Relaxed structures from a DFT study of interstitial W in Si2ON2 (Cmc21)

They can include metastable forms and reference structures, such as a clean host or a free molecule. Learned potentials proposed many of the starting structures, and made any amorphous part.

A periodic cell (N64O32Si64W, charge +2, atomic moments summing to 1.8 μB), relaxed in r2SCAN:
161
Lattice="-8.8846 0 9.712 8.8846 0 9.712 -8.8846 11.0019 0" pbc="T T T"
N -2.274 2.147 0.806
N -6.398 7.576 0.763
Si -6.033 7.427 2.436
Si -7.312 10.175 2.445
Si -2.825 1.935 2.463
Si -1.636 4.713 2.489
O -4.461 7.102 2.681
O -8.885 9.848 2.65
N -1.913 0.692 3.2
N 1.913 0.692 3.2
N -2.501 3.449 3.22
N -6.957 6.184 3.182
N -6.386 8.943 3.191
Si -6.015 3.586 4.846
Si -1.565 0.828 4.884
Si 1.566 0.828 4.885
Si -2.88 3.59 4.902
Si -7.318 6.338 4.854
Si -1.58 6.348 4.88
Si -11.753 9.083 4.867
Si -6.015 9.084 4.867
O 0 1.17 5.136
O -4.449 3.918 5.123
O -8.884 6.668 5.119
O -4.445 9.416 5.112
N -6.374 2.07 5.596
N -2.5 2.072 5.623
N 2.5 2.072 5.623
N -6.955 4.818 5.601
N -1.938 4.831 5.625
N -6.379 7.568 5.613
N -2.503 7.582 5.625
N -10.82 10.319 5.622
N -6.948 10.319 5.623
Si -5.987 1.921 7.254
Si -2.857 1.922 7.298
Si 2.858 1.923 7.299
Si -7.315 4.674 7.265
Si -1.569 4.677 7.302
Si 1.569 4.677 7.302
Si -11.763 7.425 7.283
Si -6.005 7.426 7.283
Si -2.87 7.424 7.296
Si -10.452 10.166 7.296
Si -7.317 10.166 7.296
Si -1.579 10.165 7.266
O -4.43 1.597 7.544
O 4.43 1.598 7.544
O 0 4.338 7.546
O -4.44 7.091 7.545
O -8.884 9.831 7.546
O -8.884 4.333 7.558
N -6.891 0.672 8.021
N -1.931 0.68 8.043
N 1.932 0.681 8.044
N -6.376 3.431 8.015
N -2.516 3.442 8.046
N 2.516 3.443 8.046
N -10.829 6.175 8.038
N -6.94 6.176 8.038
N -1.935 6.189 8.045
N 1.935 6.189 8.045
N -11.388 8.927 8.048
N -6.38 8.928 8.048
N -2.494 8.936 8.045
Si -7.272 0.781 9.662
Si -1.567 0.823 9.718
Si 1.568 0.824 9.718
Si 7.271 0.781 9.662
Si -11.735 3.579 9.676
Si -6.034 3.579 9.676
Si -2.884 3.577 9.718
Si 2.885 3.578 9.718
Si -1.572 6.328 9.719
Si 1.572 6.328 9.718
Si -10.442 6.368 9.691
Si -7.327 6.369 9.691
Si -14.898 9.069 9.715
Si -11.763 9.076 9.717
Si -6.005 9.076 9.717
Si -2.87 9.068 9.715
O -8.885 1.217 9.79
O 0.001 1.155 9.98
O -4.484 3.87 9.992
O 4.485 3.871 9.992
O 0 6.634 9.975
O -8.884 6.709 9.958
O -13.333 9.408 9.971
O -4.435 9.408 9.971
N -10.682 4.762 10.449
N -7.086 4.764 10.449
N -6.615 2.149 10.518
N -2.511 2.064 10.455
N 2.512 2.065 10.456
W -8.88 3.263 10.536
N -1.971 4.823 10.47
N 1.971 4.823 10.47
N -11.41 7.542 10.471
N -6.359 7.543 10.471
N -2.487 7.575 10.475
N -15.828 10.331 10.472
N -10.825 10.309 10.465
N -6.943 10.309 10.466
N -1.941 10.33 10.472
Si -2.89 1.924 12.124
Si 2.89 1.925 12.124
Si -1.573 4.669 12.138
Si 1.573 4.669 12.138
Si -2.852 7.427 12.148
Si -10.459 10.18 12.14
Si -7.311 10.18 12.14
Si -6.06 1.935 12.175
Si -7.247 4.713 12.201
Si -11.784 7.448 12.151
Si -5.985 7.448 12.151
Si -1.572 10.175 12.157
O -4.485 1.608 12.297
O 4.485 1.609 12.299
O 0 4.333 12.369
O -8.884 4.469 12.355
O -4.424 7.102 12.393
O -8.885 9.868 12.399
N -1.971 0.686 12.888
N 1.971 0.686 12.888
N -6.381 3.45 12.933
N -2.521 3.434 12.884
N 2.521 3.434 12.884
N -10.867 6.206 12.917
N -6.902 6.206 12.917
N -1.927 6.184 12.894
N -11.394 8.944 12.896
N -6.375 8.945 12.896
N -2.498 8.942 12.903
Si -1.572 0.835 14.554
Si 1.572 0.835 14.554
Si -6.004 3.59 14.614
Si -2.869 3.585 14.558
Si -7.304 6.349 14.593
Si -1.566 6.338 14.566
Si -11.762 9.088 14.571
Si -6.006 9.088 14.571
O 0 1.163 14.795
O -4.435 3.919 14.836
O -8.884 6.661 14.79
O -4.438 9.416 14.823
N -2.51 2.07 15.308
N -6.946 4.831 15.338
N -1.929 4.818 15.313
N -6.381 7.583 15.337
N -2.505 7.567 15.325
N -10.821 10.324 15.311
N -6.947 10.325 15.312
Si -2.898 1.921 16.966
Si -1.57 4.674 16.977
Si -6.014 7.425 17.008
Si -7.306 10.165 16.978
O -4.444 7.091 17.258
O -8.885 9.896 17.256
N -1.993 0.672 17.733
N -2.508 3.431 17.727
N -6.39 8.937 17.757

A periodic cell (N64O32Si64W, atomic moments summing to 1.7 μB), relaxed in r2SCAN:
161
Lattice="-8.8846 0 9.712 8.8846 0 9.712 -8.8846 11.0019 0" pbc="T T T"
N -6.367 7.554 0.747
Si -2.855 1.899 2.417
Si -1.627 4.705 2.409
Si -6.001 7.42 2.426
Si -7.329 10.118 2.384
O -8.89 9.735 2.611
O -4.429 7.083 2.665
N -1.79 0.734 3.122
N 1.855 0.658 3.074
N -2.43 3.4 3.199
N -6.932 6.185 3.182
N -6.366 8.937 3.169
W 0.132 1.967 3.267
Si -6.002 3.577 4.852
Si -2.847 3.555 4.883
Si -7.307 6.336 4.854
Si -1.573 6.341 4.864
Si -11.723 9.146 4.859
Si -6.058 9.128 4.86
Si -2.902 9.096 4.86
Si -1.267 0.952 5.022
Si 1.27 0.945 5.102
O -4.424 3.899 5.073
O -8.885 6.629 5.105
O -4.471 9.429 5.109
N -6.386 2.066 5.603
N -2.49 2.066 5.634
N -6.924 4.822 5.604
N -1.933 4.826 5.612
N -6.396 7.588 5.602
N -2.508 7.581 5.605
N -7.03 10.331 5.601
N -10.746 10.354 5.582
N 2.529 2.028 5.676
O -0.018 1.036 6.202
Si -6.021 1.917 7.275
Si -2.873 1.918 7.297
Si 2.897 1.892 7.335
Si 1.569 4.649 7.304
Si -7.316 4.675 7.269
Si -1.575 4.676 7.294
Si -6.02 7.431 7.272
Si -2.88 7.429 7.28
Si -11.742 7.457 7.269
Si -10.413 10.204 7.274
Si -7.348 10.171 7.294
Si -1.572 10.177 7.276
O -4.455 1.613 7.537
O -8.893 4.354 7.495
O -4.448 7.089 7.518
O 4.477 1.604 7.585
O -0.006 4.356 7.557
O -8.887 9.773 7.665
N -6.957 0.671 8.017
N -6.398 3.43 8.028
N -2.509 3.442 8.047
N -10.812 6.21 8.027
N -6.941 6.178 8.034
N -1.943 6.196 8.036
N 1.958 6.167 8.039
N -6.383 8.928 8.036
N -2.516 8.946 8.027
N -11.392 8.963 8.019
N 2.01 0.636 8.091
N -1.999 0.666 8.077
N 2.498 3.415 8.063
Si -7.301 0.804 9.692
Si -1.573 0.831 9.718
Si 1.578 0.808 9.731
Si 7.32 0.837 9.702
Si -11.771 3.588 9.698
Si -5.998 3.567 9.689
Si -2.861 3.59 9.718
Si 2.86 3.565 9.731
Si -7.306 6.322 9.703
Si -1.568 6.344 9.71
Si 1.578 6.319 9.712
Si -10.459 6.35 9.7
Si -14.887 9.057 9.688
Si -11.747 9.104 9.692
Si -6.021 9.075 9.707
Si -2.879 9.088 9.701
O 0.007 6.665 9.95
O -8.87 1.175 9.995
O 0.004 1.151 9.96
O -4.439 3.917 9.968
O 4.433 3.904 9.976
O -8.88 6.621 9.975
O -13.325 9.408 9.951
O -4.449 9.404 9.965
N -6.348 2.046 10.43
N -15.845 10.28 10.417
N -1.942 10.328 10.442
N -2.495 2.081 10.477
N 2.51 2.051 10.487
N 6.387 2.082 10.451
N -10.857 4.84 10.458
N -6.938 4.796 10.464
N -1.937 4.835 10.469
N 1.932 4.809 10.474
N -11.371 7.593 10.46
N -6.382 7.554 10.466
N -2.497 7.585 10.465
N -10.83 10.329 10.482
N -6.952 10.297 10.488
Si -6.007 1.849 12.103
Si -2.857 1.941 12.144
Si -7.318 4.67 12.119
Si -1.564 4.696 12.141
Si 1.577 4.671 12.148
Si -11.752 7.447 12.131
Si -6.011 7.412 12.137
Si -2.873 7.45 12.14
Si -10.462 10.183 12.149
Si -1.555 10.169 12.117
Si 2.884 1.906 12.153
Si -7.318 10.157 12.154
O -8.919 4.279 12.347
O -4.443 1.633 12.411
O 4.467 1.574 12.406
O 0.003 4.356 12.403
O -4.441 7.087 12.385
O -8.893 9.848 12.414
N -1.946 0.695 12.9
N 1.953 0.666 12.903
N -6.619 3.287 12.931
N 2.513 3.426 12.892
N -2.493 3.453 12.888
N -6.933 6.144 12.895
N -10.817 6.199 12.891
N -1.935 6.213 12.887
N -11.401 8.948 12.9
N -6.392 8.909 12.904
N -2.533 8.98 12.879
Si -1.58 0.843 14.573
Si 1.571 0.818 14.57
Si -6.074 3.508 14.599
Si -2.9 3.596 14.551
Si -7.305 6.308 14.58
Si -1.581 6.354 14.564
Si -5.993 9.071 14.571
O -4.497 3.891 14.687
O -0.002 1.149 14.82
O -8.877 6.659 14.796
O -4.429 9.429 14.821
N -2.51 2.092 15.32
N -6.968 4.787 15.331
N -1.997 4.847 15.318
N -6.359 7.544 15.31
N -2.488 7.609 15.308
N -10.845 10.334 15.321
N -6.945 10.303 15.315
Si -2.852 1.938 16.998
Si -1.582 4.698 16.981
Si -5.996 7.4 16.987
Si -7.314 10.151 16.985
O -4.423 7.085 17.232
O -8.888 9.824 17.23
N -1.899 0.702 17.736
N -2.5 3.456 17.745
N -6.374 8.913 17.729

A periodic cell (N64O32Si64W, charge -2), relaxed in r2SCAN:
161
Lattice="-8.8846 0 9.712 8.8846 0 9.712 -8.8846 11.0019 0" pbc="T T T"
N -6.389 7.569 0.751
Si -2.909 1.843 2.405
Si -1.591 4.657 2.419
Si -6.049 7.47 2.44
O -8.882 9.097 2.374
Si -10.201 10.135 2.414
Si -7.56 10.129 2.41
O -4.467 7.109 2.672
N -2.02 0.602 3.122
N 2.02 0.596 3.114
W 0.002 1.395 3.088
N -2.427 3.35 3.173
N -6.946 6.192 3.186
N -6.409 8.969 3.171
Si -11.7 9.145 4.835
Si -6.068 9.145 4.835
Si -2.821 3.504 4.862
Si -5.991 3.582 4.851
Si -7.304 6.347 4.858
Si -1.581 6.313 4.853
Si -2.904 9.075 4.862
Si -1.232 0.901 5.023
Si 1.226 0.901 5.028
O -4.406 3.873 5.043
O -8.884 6.61 5.128
O -4.467 9.412 5.107
N -2.474 2.038 5.647
N 2.472 2.036 5.648
N -6.384 2.073 5.606
N -6.902 4.832 5.612
N -1.933 4.799 5.604
N -6.394 7.595 5.603
N -2.508 7.559 5.607
N -10.757 10.326 5.623
N -7.013 10.325 5.623
O -0.003 1.009 6.23
Si -6.018 1.925 7.282
Si -2.862 1.9 7.295
Si 2.863 1.899 7.295
Si -7.305 4.685 7.276
Si -1.575 4.659 7.284
Si 1.576 4.657 7.284
Si -11.743 7.45 7.272
Si -6.024 7.448 7.271
Si -2.882 7.417 7.283
Si -10.41 10.186 7.29
Si -7.357 10.184 7.291
Si -1.576 10.166 7.281
O -4.452 1.619 7.544
O 4.453 1.618 7.543
O -8.885 4.357 7.492
O 0 4.367 7.541
O -4.454 7.087 7.518
O -8.884 9.758 7.703
N -6.958 0.685 8.018
N -6.389 3.44 8.033
N -10.821 6.195 8.037
N -6.946 6.193 8.037
N -1.96 6.173 8.034
N 1.963 6.171 8.034
N -11.394 8.944 8.042
N -6.373 8.942 8.042
N -2.505 8.927 8.029
N -2.009 0.645 8.096
N 2.011 0.643 8.096
N -2.491 3.422 8.053
N 2.491 3.42 8.053
Si -7.32 0.823 9.701
Si -1.579 0.806 9.727
Si 1.58 0.804 9.727
Si 7.323 0.824 9.702
Si -5.999 3.567 9.702
Si -2.853 3.576 9.719
Si 2.854 3.574 9.72
Si -10.463 6.332 9.712
Si -7.304 6.331 9.712
Si -1.576 6.333 9.708
Si 1.578 6.331 9.708
Si -14.939 9.093 9.72
Si -11.78 9.085 9.706
Si -5.987 9.084 9.707
Si -2.828 9.095 9.723
O -8.883 1.293 9.926
O 0.001 6.633 9.916
O 0.001 1.109 9.973
O -4.43 3.904 9.957
O 4.43 3.903 9.957
O -8.883 6.634 9.976
O -13.354 9.411 9.963
O -4.414 9.412 9.964
N -6.342 2.048 10.435
N 6.345 2.049 10.437
N -15.922 10.303 10.416
N -1.845 10.306 10.42
N -2.468 2.076 10.484
N 2.469 2.074 10.484
N -10.841 4.811 10.461
N -6.929 4.809 10.46
N -1.943 4.825 10.473
N 1.943 4.823 10.473
N -11.398 7.567 10.468
N -6.368 7.565 10.468
N -2.492 7.571 10.464
N -10.85 10.308 10.494
N -6.92 10.305 10.493
Si -5.975 1.839 12.116
Si -2.831 1.929 12.15
Si 2.832 1.927 12.149
Si -7.294 4.655 12.131
Si -1.57 4.692 12.145
Si 1.571 4.691 12.145
Si -11.782 7.419 12.14
Si -5.985 7.418 12.14
Si -2.832 7.473 12.153
Si -10.459 10.158 12.153
Si -7.311 10.156 12.153
O -4.398 1.609 12.391
O 4.398 1.608 12.39
O -8.885 4.348 12.368
O 0 4.35 12.38
O -4.414 7.114 12.386
O -8.885 9.818 12.392
N -1.914 0.679 12.904
N 1.915 0.678 12.903
N -6.462 3.345 12.885
N -2.48 3.44 12.901
N 2.481 3.439 12.901
N -10.857 6.161 12.891
N -6.908 6.158 12.891
N -1.937 6.193 12.898
N -11.39 8.921 12.905
N -6.381 8.919 12.905
N -2.469 8.972 12.884
Si -1.573 0.823 14.582
Si 1.574 0.822 14.581
Si -6.065 3.501 14.574
Si -2.894 3.583 14.563
Si -7.3 6.312 14.565
Si -1.58 6.348 14.57
Si -5.98 9.074 14.573
O 0.001 1.139 14.849
O -4.48 3.87 14.752
O -8.883 6.647 14.772
O -4.417 9.411 14.816
N -2.5 2.075 15.32
N -6.951 4.797 15.316
N -1.985 4.834 15.325
N -6.373 7.557 15.318
N -2.489 7.596 15.316
N -10.842 10.313 15.32
N -6.927 10.31 15.319
Si -2.866 1.926 16.995
Si -1.58 4.686 16.988
Si -6 7.415 16.994
Si -7.308 10.164 16.993
O -4.428 7.087 17.231
O -8.884 9.835 17.213
N -1.925 0.687 17.731
N -2.496 3.441 17.745
N -6.378 8.925 17.74
Si -2.885 3.568 19.415

A periodic cell (N64O32Si64W, charge -4), relaxed in r2SCAN:
161
Lattice="-8.8846 0 9.712 8.8846 0 9.712 -8.8846 11.0019 0" pbc="T T T"
N -6.373 7.557 0.74
O -8.884 8.933 2.196
Si -2.913 1.872 2.439
Si -1.591 4.654 2.423
Si -6.056 7.471 2.436
Si -10.135 10.101 2.445
Si -7.632 10.101 2.445
O -4.462 7.116 2.663
W 0 1.056 2.892
N -2.27 0.583 3.22
N 2.27 0.582 3.22
N -2.53 3.44 3.159
N -6.935 6.183 3.186
N -6.433 8.936 3.184
Si -2.839 3.508 4.848
Si -1.58 6.318 4.845
Si -11.716 9.131 4.824
Si -6.052 9.131 4.824
Si -1.252 0.8 4.867
Si 1.251 0.8 4.868
Si -6.006 3.581 4.859
Si -7.303 6.348 4.854
Si -2.889 9.078 4.859
O -4.428 3.869 5.089
O -8.885 6.62 5.116
O -4.45 9.391 5.096
N -6.395 2.073 5.615
N -2.419 2.055 5.614
N 2.419 2.056 5.614
N -6.923 4.83 5.616
N -1.952 4.816 5.594
N -6.38 7.577 5.603
N -2.498 7.565 5.604
N -10.809 10.301 5.632
N -6.96 10.301 5.631
O 0 0.927 6.11
Si -2.83 1.905 7.244
Si 2.83 1.905 7.244
Si -6.007 1.924 7.291
Si -7.305 4.685 7.282
Si -1.579 4.665 7.265
Si 1.579 4.666 7.265
Si -2.882 7.425 7.279
Si -11.741 7.455 7.272
Si -6.028 7.454 7.271
Si -10.4 10.2 7.265
Si -7.368 10.2 7.265
Si -1.579 10.181 7.299
O -4.43 1.626 7.505
O 4.429 1.627 7.505
O -8.885 4.361 7.513
O 0 4.386 7.514
O -4.455 7.097 7.517
O -8.884 9.752 7.701
N -6.949 0.694 8.042
N -6.381 3.444 8.032
N -2.481 3.425 8.035
N 2.48 3.425 8.035
N -10.825 6.196 8.038
N -6.944 6.195 8.038
N -1.965 6.176 8.025
N 1.965 6.176 8.025
N -11.377 8.945 8.039
N -6.391 8.945 8.038
N -2.508 8.929 8.027
N -1.997 0.655 8.08
N 1.997 0.654 8.08
Si -1.577 0.811 9.709
Si 1.578 0.811 9.708
Si -5.995 3.564 9.709
Si -2.848 3.579 9.699
Si 2.847 3.58 9.699
Si 5.994 3.564 9.709
Si -10.464 6.328 9.713
Si -7.306 6.328 9.712
Si -1.582 6.336 9.7
Si 1.581 6.336 9.699
Si -14.932 9.096 9.728
Si -11.767 9.083 9.696
Si -6.002 9.083 9.695
Si -2.838 9.096 9.727
Si -7.306 0.814 9.756
Si 7.305 0.814 9.756
O -4.421 3.918 9.931
O 4.421 3.919 9.931
O 0 6.613 9.885
O -13.338 9.391 9.947
O -4.431 9.39 9.947
O 0 1.092 9.967
O -8.885 1.269 9.958
O -8.885 6.638 9.966
N -6.323 2.059 10.44
N 6.323 2.058 10.441
N -15.876 10.298 10.431
N -1.894 10.298 10.431
N -2.427 2.096 10.47
N 2.427 2.096 10.47
N -10.842 4.815 10.458
N -6.928 4.815 10.458
N -1.947 4.829 10.465
N 1.946 4.829 10.465
N -11.385 7.572 10.468
N -6.385 7.572 10.467
N -2.511 7.557 10.452
N -10.853 10.317 10.486
N -6.916 10.317 10.486
Si -2.799 1.955 12.135
Si 2.798 1.955 12.135
Si -7.294 4.654 12.136
Si -1.571 4.699 12.137
Si 1.569 4.7 12.136
Si -11.775 7.426 12.137
Si -5.994 7.426 12.137
Si -2.829 7.471 12.148
Si -10.46 10.17 12.144
Si -7.31 10.17 12.144
Si -5.973 1.872 12.151
O -4.354 1.72 12.325
O 4.353 1.721 12.325
O -8.885 4.336 12.357
O -0.001 4.368 12.351
O -4.423 7.117 12.375
O -8.885 9.823 12.374
N -1.906 0.687 12.901
N 1.906 0.687 12.901
N -6.355 3.441 12.871
N -2.435 3.444 12.918
N 2.434 3.445 12.918
N -10.829 6.186 12.879
N -6.94 6.186 12.88
N -1.95 6.182 12.898
N -11.381 8.931 12.901
N -6.389 8.932 12.901
N -2.45 8.936 12.897
Si -1.573 0.825 14.583
Si 1.573 0.826 14.582
Si -6.046 3.508 14.56
Si -2.879 3.581 14.571
Si -7.303 6.319 14.557
Si -1.582 6.348 14.566
Si -5.995 9.079 14.571
O 0 1.143 14.846
O -4.456 3.868 14.801
O -8.884 6.648 14.788
O -4.434 9.392 14.807
N -2.49 2.072 15.328
N -6.932 4.816 15.306
N -1.963 4.83 15.328
N -6.386 7.566 15.316
N -2.505 7.577 15.315
N -10.836 10.317 15.327
N -6.933 10.317 15.327
Si -2.878 1.923 17.004
Si -1.581 4.685 16.995
Si -6.002 7.425 16.991
Si -7.305 10.181 17.011
O -4.43 7.097 17.23
O -8.885 9.849 17.216
N -2.504 3.444 17.745
N -6.377 8.93 17.739
N -1.936 0.693 17.754

A periodic cell (N64O32Si64W, charge -3, atomic moments summing to 0.8 μB), relaxed in r2SCAN:
161
Lattice="-8.8846 0 9.712 8.8846 0 9.712 -8.8846 11.0019 0" pbc="T T T"
N -6.384 7.562 0.751
O -8.884 8.99 2.251
Si -2.912 1.847 2.434
Si -1.592 4.643 2.432
Si -6.058 7.469 2.444
Si -10.153 10.115 2.421
Si -7.616 10.115 2.421
O -4.468 7.116 2.676
W 0 1.198 2.978
N -2.138 0.567 3.167
N 2.137 0.567 3.168
N -2.52 3.404 3.167
N -6.942 6.182 3.191
N -6.439 8.949 3.183
Si -11.699 9.139 4.832
Si -6.069 9.139 4.832
Si -1.24 0.865 4.943
Si 1.241 0.865 4.943
Si -2.845 3.511 4.858
Si -6.005 3.581 4.863
Si -7.305 6.346 4.861
Si -1.581 6.313 4.854
Si -2.903 9.075 4.863
O -4.428 3.875 5.094
O -8.884 6.621 5.125
O -4.466 9.402 5.099
N -2.454 2.046 5.626
N 2.454 2.047 5.626
N -6.394 2.072 5.616
N -6.922 4.829 5.62
N -1.947 4.805 5.602
N -6.39 7.586 5.609
N -2.507 7.559 5.608
N -10.775 10.318 5.629
N -6.994 10.318 5.629
O 0 1.001 6.159
Si -6.013 1.923 7.291
Si -2.848 1.901 7.269
Si 2.847 1.901 7.269
Si -7.306 4.684 7.288
Si -1.578 4.66 7.277
Si 1.578 4.66 7.277
Si -11.742 7.45 7.277
Si -6.027 7.45 7.276
Si -2.883 7.419 7.285
Si -10.409 10.192 7.282
Si -7.36 10.192 7.281
Si -1.578 10.17 7.293
O -4.442 1.62 7.525
O 4.442 1.62 7.525
O -8.885 4.357 7.517
O 0 4.377 7.527
O -4.455 7.091 7.524
O -8.884 9.765 7.702
N -6.954 0.688 8.034
N -6.386 3.439 8.04
N -2.486 3.42 8.046
N 2.486 3.42 8.046
N -10.824 6.193 8.046
N -6.945 6.193 8.046
N -1.964 6.172 8.034
N 1.964 6.172 8.034
N -11.385 8.943 8.045
N -6.384 8.943 8.045
N -2.506 8.925 8.033
N -2.004 0.65 8.09
N 2.005 0.649 8.09
Si -7.313 0.819 9.73
Si -1.579 0.808 9.721
Si 1.58 0.808 9.721
Si 7.313 0.819 9.73
Si -6 3.562 9.715
Si -2.852 3.573 9.713
Si 2.852 3.574 9.713
Si 5.999 3.561 9.715
Si -10.464 6.325 9.721
Si -7.306 6.326 9.721
Si -1.58 6.33 9.708
Si 1.58 6.33 9.708
Si -14.938 9.094 9.731
Si -11.776 9.082 9.706
Si -5.993 9.082 9.706
Si -2.831 9.093 9.73
O -4.427 3.907 9.948
O 4.427 3.908 9.948
O 0 6.617 9.904
O 0 1.102 9.972
O -8.885 1.282 9.951
O -8.885 6.636 9.978
O -13.348 9.4 9.96
O -4.421 9.4 9.959
N -6.334 2.049 10.45
N 6.334 2.049 10.449
N -15.902 10.303 10.427
N -1.867 10.302 10.427
N -2.453 2.081 10.483
N 2.453 2.082 10.483
N -10.836 4.807 10.467
N -6.934 4.808 10.468
N -1.945 4.822 10.473
N 1.944 4.822 10.473
N -11.395 7.566 10.472
N -6.375 7.566 10.472
N -2.501 7.562 10.463
N -10.85 10.31 10.492
N -6.919 10.31 10.492
Si -5.973 1.847 12.146
Si -2.819 1.934 12.149
Si 2.819 1.934 12.149
Si -7.292 4.643 12.145
Si -1.571 4.69 12.145
Si 1.57 4.69 12.145
Si -11.779 7.418 12.144
Si -5.99 7.418 12.144
Si -2.827 7.469 12.156
Si -10.459 10.16 12.152
Si -7.311 10.16 12.152
O -4.375 1.634 12.374
O 4.375 1.634 12.375
O -8.884 4.309 12.379
O 0 4.349 12.371
O -4.417 7.116 12.387
O -8.885 9.812 12.384
N -1.904 0.679 12.907
N 1.904 0.679 12.906
N -6.363 3.405 12.879
N -2.465 3.438 12.913
N 2.464 3.438 12.913
N -10.837 6.17 12.888
N -6.931 6.17 12.889
N -1.943 6.182 12.903
N -11.387 8.923 12.907
N -6.383 8.924 12.907
N -2.444 8.948 12.896
Si -1.573 0.82 14.587
Si 1.573 0.82 14.587
Si -6.04 3.511 14.57
Si -2.879 3.581 14.575
Si -7.302 6.314 14.566
Si -1.579 6.346 14.573
Si -5.981 9.075 14.575
O -4.457 3.875 14.807
O -8.884 6.644 14.792
O -4.418 9.402 14.81
O 0 1.133 14.857
N -2.491 2.071 15.329
N -6.938 4.805 15.315
N -1.963 4.829 15.332
N -6.377 7.56 15.32
N -2.494 7.586 15.321
N -10.844 10.312 15.327
N -6.925 10.312 15.327
Si -2.871 1.923 17.003
Si -1.579 4.684 17
Si -6.002 7.419 16.997
Si -7.306 10.17 17.005
O -4.429 7.092 17.236
O -8.885 9.84 17.215
N -1.931 0.688 17.746
N -6.378 8.926 17.746
N -2.499 3.439 17.752

A periodic cell (N64O32Si64W, charge -1, atomic moments summing to 0.9 μB), relaxed in r2SCAN:
161
Lattice="-8.8846 0 9.712 8.8846 0 9.712 -8.8846 11.0019 0" pbc="T T T"
N -6.365 7.551 0.748
Si -2.852 1.897 2.41
Si -1.632 4.702 2.408
Si -6.003 7.422 2.429
Si -7.329 10.125 2.387
O -8.887 9.701 2.568
O -4.43 7.081 2.66
N 1.906 0.637 3.056
N -1.808 0.732 3.09
N -2.459 3.411 3.186
N -6.931 6.182 3.182
N -6.371 8.929 3.172
W 0.133 1.903 3.297
Si -2.837 3.538 4.881
Si -5.992 3.577 4.855
Si -7.305 6.338 4.854
Si -1.573 6.338 4.861
Si -6.074 9.141 4.863
Si -2.909 9.096 4.861
Si -11.703 9.174 4.86
Si -1.189 1.004 5.04
Si 1.206 0.958 5.129
O -4.418 3.9 5.076
O -8.886 6.614 5.105
O -4.478 9.424 5.111
N -6.382 2.065 5.606
N -6.915 4.825 5.603
N -1.935 4.825 5.61
N -6.403 7.591 5.606
N -2.509 7.58 5.604
N -7.039 10.332 5.618
N -10.729 10.373 5.586
N 2.538 2.01 5.692
N -2.507 2.057 5.651
O -0.014 1.03 6.32
Si -6.026 1.918 7.28
Si -2.881 1.918 7.303
Si 2.9 1.888 7.34
Si 1.571 4.643 7.299
Si -7.317 4.677 7.266
Si -1.576 4.675 7.29
Si -6.028 7.436 7.275
Si -2.885 7.428 7.278
Si -11.733 7.471 7.266
Si -10.396 10.225 7.27
Si -7.358 10.178 7.301
Si -1.574 10.177 7.278
O -8.897 4.355 7.474
O -4.454 7.086 7.515
O -4.464 1.624 7.567
O 4.483 1.616 7.61
O -0.005 4.373 7.566
O -8.886 9.763 7.706
N -6.959 0.668 8.014
N -6.405 3.433 8.028
N -10.806 6.218 8.024
N -6.947 6.178 8.035
N -1.951 6.196 8.035
N 1.969 6.161 8.036
N -6.386 8.928 8.042
N -2.523 8.946 8.025
N -11.385 8.973 8.018
N 2.034 0.627 8.112
N -2.02 0.665 8.095
N -2.503 3.444 8.053
N 2.489 3.411 8.071
Si -7.301 0.801 9.693
Si -1.574 0.832 9.723
Si 1.58 0.803 9.738
Si 7.319 0.839 9.7
Si -5.997 3.566 9.689
Si -2.858 3.593 9.72
Si 2.855 3.565 9.734
Si -7.306 6.319 9.707
Si -1.569 6.347 9.707
Si 1.581 6.321 9.707
Si -10.459 6.352 9.699
Si -14.888 9.056 9.686
Si -11.743 9.108 9.689
Si -6.023 9.073 9.71
Si -2.877 9.092 9.702
O 0.009 6.668 9.936
O -13.323 9.403 9.948
O 0.006 1.147 9.961
O -8.871 1.179 9.956
O -4.436 3.922 9.96
O 4.426 3.911 9.97
O -8.88 6.617 9.979
O -4.45 9.4 9.969
N -6.342 2.045 10.419
N 6.379 2.088 10.437
N -15.847 10.273 10.407
N -1.938 10.328 10.43
N -2.484 2.089 10.482
N 2.501 2.055 10.494
N -10.871 4.847 10.454
N -6.932 4.797 10.462
N -1.934 4.84 10.471
N 1.929 4.812 10.475
N -11.367 7.597 10.46
N -6.385 7.553 10.471
N -2.497 7.587 10.463
N -10.83 10.331 10.491
N -6.952 10.293 10.499
Si -6.009 1.844 12.099
Si -2.853 1.95 12.145
Si -7.325 4.659 12.12
Si -1.564 4.702 12.144
Si 1.578 4.671 12.15
Si -11.753 7.448 12.13
Si -6.01 7.406 12.141
Si -2.869 7.462 12.142
Si -1.545 10.182 12.116
Si 2.885 1.907 12.156
Si -10.464 10.185 12.156
Si -7.317 10.155 12.164
O -8.926 4.308 12.322
O 4.462 1.575 12.395
O -4.434 1.656 12.399
O 0.004 4.361 12.404
O -4.437 7.089 12.383
O -8.894 9.847 12.425
N -1.945 0.7 12.904
N 1.95 0.669 12.908
N -6.613 3.288 12.923
N 2.511 3.426 12.896
N -2.485 3.458 12.895
N -6.931 6.138 12.895
N -10.823 6.202 12.891
N -1.933 6.219 12.886
N -6.387 8.907 12.906
N -11.407 8.95 12.901
N -2.527 8.985 12.878
Si -1.583 0.843 14.577
Si 1.572 0.817 14.577
Si -6.091 3.481 14.597
Si -2.914 3.6 14.552
Si -7.303 6.301 14.578
Si -1.586 6.361 14.564
Si -5.983 9.068 14.573
O -4.509 3.884 14.681
O -0.003 1.147 14.828
O -8.876 6.661 14.795
O -4.421 9.432 14.822
N -2.514 2.095 15.32
N -6.964 4.784 15.33
N -2.014 4.857 15.317
N -6.354 7.54 15.311
N -2.478 7.624 15.307
N -10.85 10.333 15.322
N -6.942 10.299 15.315
Si -2.852 1.944 17
Si -1.586 4.705 16.976
Si -5.988 7.397 16.987
Si -7.315 10.149 16.986
O -4.414 7.088 17.23
O -8.89 9.815 17.224
N -1.902 0.704 17.729
N -2.5 3.465 17.742
N -6.372 8.91 17.725
Si -2.892 3.592 19.407
